Relaxed structures: Bi2Se3

A second layer was laid on a sheet of Bi2Se3, in different stackings. The atoms and the in-plane lattice relaxed, and the threefold axis kept the layers from sliding.

A sheet of Bi2Se3, two layers, turned 180°, Se over Se, relaxed in PBE+D3(BJ) (GPAW):
10
Lattice="4.115 0 0 -2.0575 3.5637 0 0 0 30.7921" pbc="T T F"
Se 2.058 1.188 6.586
Bi 0 2.376 8.171
Se 0 0 10.109
Bi 2.058 1.188 12.042
Se 0 2.376 13.631
Se 0 2.376 17.162
Bi 2.058 1.188 18.75
Se 0 0 20.683
Bi 0 2.376 22.621
Se 2.058 1.188 24.206
